Relaxed structures: WMo2SnS8

Sheets with different numbers of layers were taken from layered WMo2SnS8, stacked as in the bulk. Each sheet stands free in vacuum, and its atoms and in-plane lattice relaxed.

WMo2SnS8 (Pm), relaxed in rev-vdW-DF2 (VASP):
{"group": "Pm", "cell": {"a": 7.217, "b": 3.242, "c": 9.933, "beta": 95.33}, "sites": [["Mo", "1b", 0.2686, 0.5, 0.2691], ["Mo", "1b", 0.7323, 0.5, 0.7337], ["S", "1a", 0.0173, 0, 0.2713], ["S", "1a", 0.3558, 0, 0.1037], ["S", "1a", 0.4855, 0, 0.7443], ["S", "1a", 0.83, 0, 0.5744], ["S", "1b", 0.0646, 0.5, 0.8054], ["S", "1b", 0.2537, 0.5, 0.5101], ["S", "1b", 0.5977, 0.5, 0.3409], ["S", "1b", 0.7181, 0.5, 0.9775], ["Sn", "1a", 0.0016, 0, 0.002], ["W", "1a", 0.5028, 0, 0.5036]]}

A sheet of WMo2SnS8 (Pm), 1 layer, relaxed in r2SCAN+D3(BJ) (VASP):
12
Lattice="3.2582 0 0 0 11.5986 0 0 0 16.158" pbc="T T F"
S 0 2.141 6.547
S 1.629 4.931 6.528
S 0 7.654 6.522
S 1.629 10.393 6.505
Mo 1.629 3.097 8.076
W 0 5.834 8.076
Mo 1.629 8.512 8.076
Sn 0 11.575 8.076
S 0 2.141 9.605
S 1.629 4.931 9.623
S 0 7.654 9.629
S 1.629 10.393 9.647

A sheet of WMo2SnS8 (Pm), 1 layer, relaxed in rev-vdW-DF2 (VASP):
12
Lattice="3.2445 0 0 0 11.6933 0 0 0 16.158" pbc="T T F"
S 0 2.198 6.534
S 1.622 4.98 6.513
S 0 7.701 6.511
S 1.622 10.425 6.494
Sn 0 0.001 8.076
Mo 1.622 3.146 8.076
W 0 5.883 8.076
Mo 1.622 8.575 8.076
S 0 2.198 9.618
S 1.622 4.98 9.639
S 0 7.701 9.64
S 1.622 10.425 9.657

A sheet of WMo2SnS8 (Pm), 2 layers, relaxed in r2SCAN+D3(BJ) (VASP):
24
Lattice="3.2569 0 0 0 11.596 0 0 0 22.2459" pbc="T T F"
S 1.628 10.348 6.442
S 0 2.14 6.533
S 1.628 4.909 6.535
S 0 7.617 6.507
Mo 1.628 8.491 8.049
Sn 0 11.557 7.991
Mo 1.628 3.079 8.086
W 0 5.814 8.08
S 0 2.103 9.589
S 1.628 4.914 9.633
S 0 7.651 9.612
S 1.628 10.398 9.58
S 1.628 8.777 12.615
S 0 11.518 12.618
S 1.628 2.676 12.655
S 0 5.971 12.656
Mo 1.628 0.765 14.181
Sn 0 3.822 14.25
Mo 1.628 6.947 14.161
W 0 9.684 14.159
S 0 6.005 15.71
S 1.628 8.782 15.707
S 0 11.491 15.726
S 1.628 2.618 15.798

A sheet of WMo2SnS8 (Pm), 2 layers, relaxed in rev-vdW-DF2 (VASP):
24
Lattice="3.2471 0 0 0 11.6988 0 0 0 22.2459" pbc="T T F"
S 0 2.206 6.55
S 0 7.668 6.532
S 1.624 10.377 6.451
S 1.624 4.963 6.557
Sn 0 11.678 7.999
Mo 1.624 3.13 8.12
W 0 5.866 8.118
Mo 1.624 8.563 8.082
S 0 2.15 9.629
S 1.624 10.447 9.613
S 1.624 4.963 9.687
S 0 7.708 9.657
S 1.624 2.658 12.619
S 0 6.054 12.62
S 1.624 8.859 12.563
S 0 11.608 12.568
Mo 1.624 0.769 14.144
Mo 1.624 7.032 14.132
W 0 9.771 14.121
Sn 0 3.879 14.238
S 0 6.105 15.699
S 1.624 8.873 15.688
S 0 11.579 15.697
S 1.624 2.579 15.786
